Relaxed structures: YPtAg

The outermost plane of Y on both faces of a (010) film of YPtAg was replaced by Nd, Er or Lu. The film has 18 atoms in its cell. They relaxed, at the in-plane lattice that an earlier step gave it.

A (010) film of YPtAg, about 14 Å thick (on the ordered crystal's own axes), relaxed in PBEsol (VASP):
18
Lattice="5.5455 0 0 0 4.4965 0 0 0 26.2593" pbc="T T F"
Y 1.386 0 6.804
Pt 4.159 0 7.389
Ag 2.782 2.248 8.243
Ag 5.536 2.248 8.243
Pt 1.386 0 9.509
Y 4.159 0 10.225
Y 1.386 2.248 11.282
Pt 4.159 2.248 12.051
Ag 0 0 13.13
Ag 2.773 0 13.13
Pt 1.386 2.248 14.209
Y 4.159 2.248 14.977
Y 1.386 0 16.034
Pt 4.159 0 16.751
Ag 0.01 2.248 18.017
Ag 2.763 2.248 18.017
Pt 1.386 0 18.87
Y 4.159 0 19.455

A (010) film of YPtAg, about 14 Å thick (on the ordered crystal's own axes), relaxed in r2SCAN (our DFT code):
18
Lattice="5.5455 0 0 0 4.4965 0 0 0 26.2593" pbc="T T F"
Y 1.386 0 6.668
Pt 4.159 0 7.252
Ag 2.781 2.248 8.121
Ag 5.537 2.248 8.121
Pt 1.386 0 9.43
Y 4.159 0 10.158
Y 1.386 2.248 11.235
Pt 4.159 2.248 12.01
Ag 0 0 13.13
Ag 2.773 0 13.13
Pt 1.386 2.248 14.25
Y 4.159 2.248 15.025
Y 1.386 0 16.101
Pt 4.159 0 16.829
Ag 0.008 2.248 18.138
Ag 2.765 2.248 18.138
Pt 1.386 0 19.007
Y 4.159 0 19.591

A (010) film of YPtAg, about 14 Å thick (on the ordered crystal's own axes), with Nd for the outermost Y, spin-polarized, relaxed in PBEsol (VASP):
18
Lattice="5.5455 0 0 0 4.4965 0 0 0 25.6584" pbc="T T F"
Nd 1.386 0 6.328
Pt 4.159 0 7.11
Ag 2.787 2.248 7.998
Ag 5.531 2.248 7.998
Pt 1.386 0 9.166
Y 4.159 0 9.944
Y 1.386 2.248 10.964
Pt 4.159 2.248 11.761
Ag 0 0 12.829
Ag 2.773 0 12.829
Pt 1.386 2.248 13.898
Y 4.159 2.248 14.695
Y 1.386 0 15.715
Pt 4.159 0 16.492
Ag 0.014 2.248 17.66
Ag 2.759 2.248 17.66
Pt 1.386 0 18.548
Nd 4.159 0 19.33

A (010) film of YPtAg, about 14 Å thick (on the ordered crystal's own axes), with Lu for the outermost Y, relaxed in PBEsol (VASP):
18
Lattice="5.5455 0 0 0 4.4965 0 0 0 25.6584" pbc="T T F"
Lu 1.386 0 6.559
Pt 4.159 0 7.082
Ag 2.779 2.248 7.917
Ag 5.539 2.248 7.917
Pt 1.386 0 9.219
Y 4.159 0 9.908
Y 1.386 2.248 10.991
Pt 4.159 2.248 11.748
Ag 0 0 12.829
Ag 2.773 0 12.829
Pt 1.386 2.248 13.91
Y 4.159 2.248 14.668
Y 1.386 0 15.75
Pt 4.159 0 16.44
Ag 0.007 2.248 17.741
Ag 2.766 2.248 17.741
Pt 1.386 0 18.576
Lu 4.159 0 19.1

A (010) film of YPtAg, about 14 Å thick (on the ordered crystal's own axes), with Lu for the outermost Y, relaxed in r2SCAN (our DFT code):
18
Lattice="5.5455 0 0 0 4.4965 0 0 0 25.6584" pbc="T T F"
Lu 1.386 0 6.445
Pt 4.159 0 6.949
Ag 2.777 2.248 7.793
Ag 5.541 2.248 7.793
Pt 1.386 0 9.141
Y 4.159 0 9.841
Y 1.386 2.248 10.944
Pt 4.159 2.248 11.708
Ag 0 0 12.829
Ag 2.773 0 12.829
Pt 1.386 2.248 13.951
Y 4.159 2.248 14.714
Y 1.386 0 15.818
Pt 4.159 0 16.517
Ag 0.004 2.248 17.865
Ag 2.769 2.248 17.865
Pt 1.386 0 18.71
Lu 4.159 0 19.213
